Relaxed structures: BaMg2Au

The outermost plane of Mg on both faces of a (001) film of BaMg2Au was replaced by Li, Cd or In. The film has 12 atoms in its cell. They relaxed, at the in-plane lattice that an earlier step gave it.

A (001) film of BaMg2Au, about 13 Å thick (on the ordered crystal's own axes), relaxed in PBEsol (our DFT code):
12
Lattice="6.1916 -0.0001 0 -1.6217 4.1776 0 0 0 24.5966" pbc="T T F"
Mg 1.026 2.802 6.658
Ba 3.979 3.948 8.05
Au 2.416 0.938 8.149
Mg 0.937 2.767 9.773
Mg 3.623 1.406 10.694
Ba 0.57 0.221 12.298
Au 2.127 3.229 12.298
Mg 3.623 1.406 13.903
Mg 0.937 2.767 14.823
Au 2.416 0.938 16.448
Ba 3.979 3.948 16.547
Mg 1.026 2.802 17.939

A (001) film of BaMg2Au, about 13 Å thick (on the ordered crystal's own axes), relaxed in SG4 (VASP):
12
Lattice="6.1916 -0.0001 0 -1.6217 4.1776 0 0 0 24.5966" pbc="T T F"
Mg 1.021 2.8 6.657
Ba 3.978 3.948 8.039
Au 2.418 0.939 8.143
Mg 0.942 2.769 9.769
Mg 3.621 1.405 10.692
Ba 0.572 0.222 12.298
Au 2.127 3.229 12.298
Mg 3.621 1.405 13.905
Mg 0.942 2.769 14.827
Au 2.418 0.939 16.454
Ba 3.978 3.948 16.557
Mg 1.021 2.8 17.94

A (001) film of BaMg2Au, about 13 Å thick (on the ordered crystal's own axes), relaxed in r2SCAN (our DFT code):
12
Lattice="6.1916 -0.0001 0 -1.6217 4.1776 0 0 0 24.5966" pbc="T T F"
Mg 1.062 2.816 6.57
Ba 4 3.956 7.971
Au 2.426 0.942 8.071
Mg 0.95 2.772 9.72
Mg 3.583 1.391 10.666
Ba 0.53 0.206 12.298
Au 2.089 3.214 12.298
Mg 3.583 1.391 13.93
Mg 0.95 2.772 14.877
Au 2.426 0.942 16.526
Ba 4 3.956 16.626
Mg 1.062 2.816 18.027

A (001) film of BaMg2Au, about 13 Å thick (on the ordered crystal's own axes), with Li for the outermost Mg, relaxed in PBEsol (our DFT code):
12
Lattice="6.1916 -0.0001 0 -1.6217 4.1776 0 0 0 24.2803" pbc="T T F"
Li 1.104 2.832 6.487
Ba 3.959 3.94 7.87
Au 2.411 0.936 8.019
Mg 0.938 2.768 9.52
Mg 3.592 1.394 10.539
Ba 0.562 0.218 12.14
Au 2.089 3.214 12.14
Mg 3.592 1.394 13.741
Mg 0.938 2.768 14.76
Au 2.411 0.936 16.261
Ba 3.959 3.94 16.411
Li 1.104 2.832 17.793

A (001) film of BaMg2Au, about 13 Å thick (on the ordered crystal's own axes), with Li for the outermost Mg, relaxed in SG4 (VASP):
12
Lattice="6.1916 -0.0001 0 -1.6217 4.1776 0 0 0 24.2803" pbc="T T F"
Li 1.097 2.829 6.466
Ba 3.958 3.94 7.862
Au 2.414 0.937 8.015
Mg 0.941 2.769 9.518
Mg 3.592 1.394 10.538
Ba 0.565 0.219 12.14
Au 2.09 3.215 12.14
Mg 3.592 1.394 13.742
Mg 0.941 2.769 14.762
Au 2.414 0.937 16.265
Ba 3.958 3.94 16.419
Li 1.097 2.829 17.814

A (001) film of BaMg2Au, about 13 Å thick (on the ordered crystal's own axes), with Li for the outermost Mg, relaxed in r2SCAN (our DFT code):
12
Lattice="6.1916 -0.0001 0 -1.6217 4.1776 0 0 0 24.2803" pbc="T T F"
Li 1.139 2.846 6.374
Ba 3.971 3.945 7.767
Au 2.413 0.937 7.959
Mg 0.955 2.774 9.465
Mg 3.551 1.378 10.516
Ba 0.531 0.206 12.14
Au 2.072 3.208 12.14
Mg 3.551 1.378 13.764
Mg 0.955 2.774 14.816
Au 2.413 0.937 16.322
Ba 3.971 3.945 16.513
Li 1.139 2.846 17.906

A (001) film of BaMg2Au, about 13 Å thick (on the ordered crystal's own axes), with Cd for the outermost Mg, relaxed in PBEsol (our DFT code):
12
Lattice="6.1916 -0.0001 0 -1.6217 4.1776 0 0 0 24.2803" pbc="T T F"
Cd 0.892 2.75 6.554
Ba 3.962 3.942 7.711
Au 2.44 0.947 8.112
Mg 0.958 2.776 9.634
Mg 3.691 1.433 10.527
Ba 0.611 0.237 12.14
Au 2.161 3.242 12.14
Mg 3.691 1.433 13.753
Mg 0.958 2.776 14.647
Au 2.44 0.947 16.168
Ba 3.962 3.942 16.57
Cd 0.892 2.75 17.726

A (001) film of BaMg2Au, about 13 Å thick (on the ordered crystal's own axes), with Cd for the outermost Mg, relaxed in SG4 (VASP):
12
Lattice="6.1916 -0.0001 0 -1.6217 4.1776 0 0 0 24.2803" pbc="T T F"
Cd 0.899 2.753 6.527
Ba 3.965 3.943 7.73
Au 2.44 0.947 8.096
Mg 0.96 2.776 9.627
Mg 3.682 1.429 10.527
Ba 0.609 0.237 12.14
Au 2.157 3.241 12.14
Mg 3.682 1.429 13.753
Mg 0.96 2.776 14.653
Au 2.44 0.947 16.185
Ba 3.965 3.943 16.55
Cd 0.899 2.753 17.753

A (001) film of BaMg2Au, about 13 Å thick (on the ordered crystal's own axes), with Cd for the outermost Mg, relaxed in r2SCAN (our DFT code):
12
Lattice="6.1916 -0.0001 0 -1.6217 4.1776 0 0 0 24.2803" pbc="T T F"
Cd 0.921 2.761 6.431
Ba 3.988 3.952 7.591
Au 2.454 0.953 8.066
Mg 0.972 2.781 9.584
Mg 3.653 1.418 10.501
Ba 0.569 0.221 12.14
Au 2.114 3.224 12.14
Mg 3.653 1.418 13.78
Mg 0.972 2.781 14.696
Au 2.454 0.953 16.215
Ba 3.988 3.952 16.69
Cd 0.921 2.761 17.849

A (001) film of BaMg2Au, about 13 Å thick (on the ordered crystal's own axes), with In for the outermost Mg, relaxed in PBEsol (our DFT code):
12
Lattice="6.1916 -0.0001 0 -1.6217 4.1776 0 0 0 24.2803" pbc="T T F"
In 0.858 2.737 6.563
Ba 3.966 3.943 7.65
Au 2.444 0.949 8.075
Mg 1.014 2.797 9.612
Mg 3.671 1.425 10.522
Ba 0.599 0.233 12.14
Au 2.153 3.239 12.14
Mg 3.671 1.425 13.758
Mg 1.014 2.797 14.668
Au 2.444 0.949 16.206
Ba 3.966 3.943 16.63
In 0.858 2.737 17.718

A (001) film of BaMg2Au, about 13 Å thick (on the ordered crystal's own axes), with In for the outermost Mg, relaxed in SG4 (VASP):
12
Lattice="6.1916 -0.0001 0 -1.6217 4.1776 0 0 0 24.2803" pbc="T T F"
In 0.858 2.737 6.556
Ba 3.969 3.944 7.669
Au 2.445 0.949 8.057
Mg 1.016 2.798 9.609
Mg 3.666 1.423 10.52
Ba 0.6 0.233 12.14
Au 2.151 3.239 12.14
Mg 3.666 1.423 13.76
Mg 1.016 2.798 14.671
Au 2.445 0.949 16.223
Ba 3.969 3.944 16.611
In 0.858 2.737 17.724

A (001) film of BaMg2Au, about 13 Å thick (on the ordered crystal's own axes), with In for the outermost Mg, relaxed in r2SCAN (our DFT code):
12
Lattice="6.1916 -0.0001 0 -1.6217 4.1776 0 0 0 24.2803" pbc="T T F"
In 0.892 2.75 6.46
Ba 3.996 3.955 7.521
Au 2.461 0.955 8.026
Mg 1.027 2.802 9.555
Mg 3.625 1.407 10.503
Ba 0.553 0.215 12.14
Au 2.106 3.221 12.14
Mg 3.625 1.407 13.777
Mg 1.027 2.802 14.726
Au 2.461 0.955 16.254
Ba 3.996 3.955 16.759
In 0.892 2.75 17.82
